Ti4Cr2AlSn (R-3m)

This crystal was built from Ti4Mo2AlSn (R-3m; itself made from MoFe2Al by substitution) by replacing Mo by Cr.

Method
The geometry is from PBE (GPAW, 550 eV cutoff) under symmetry constraints. Single-point runs followed with r2SCAN (VASP). Values from the machine-learned potential SevenNet-l3i5 follow a separate relaxation.

Computing times, on virtual CPUs of a shared server
Method | k-points | One run
PBE (GPAW) | 9×9×9 | 2.5 min on 8 CPUs
r2SCAN (VASP) | 9×9×9 | not given
SevenNet-l3i5 | n/a | under 1 s on 1 CPU
One run is the wall time to compute the 8-atom cell from scratch, at fixed geometry with those k-points, plus any analysis of its bands, orbitals and charges, which differs between methods.

The density of states is a broadened average over interpolated bands, and can be 20% or more from the value at the Fermi level itself. The properties listed below are for a state with no moment on Cr.

Structure
The crystal is trigonal (R-3m). Its primitive cell in JSON:
{"lattice_angstrom": [[4.456, 0.0, 0.0], [-2.228, 3.859, 0.0], [0.0, -2.5727, 7.3009]], "species": ["Al", "Ti", "Ti", "Ti", "Ti", "Cr", "Cr", "Sn"], "fractional": [[0.0, 0.0, 0.0], [0.3721, 0.7441, 0.1162], [0.6279, 0.2559, 0.8838], [0.8786, 0.7573, 0.6359], [0.1214, 0.2427, 0.3641], [0.2507, 0.5014, 0.7521], [0.7493, 0.4986, 0.2479], [0.5, 0.0, 0.5]]}

Stability
At 0 K, SevenNet-l3i5 finds no imaginary vibration in a supercell of 32 atoms.

Properties
Method | Formation energy (eV/atom) | Volume per atom (Å³) | Bulk modulus (GPa) | Density of states at E_F (states/eV per atom)
PBE | −0.153 | 15.69 | n/a | 0.53
SevenNet-l3i5 | −0.214 | 15.85 | 154 | n/a
r2SCAN | n/a | n/a | n/a | 0.45

It has no band gap in PBE, and the states at the Fermi level are mainly Ti d and Cr d.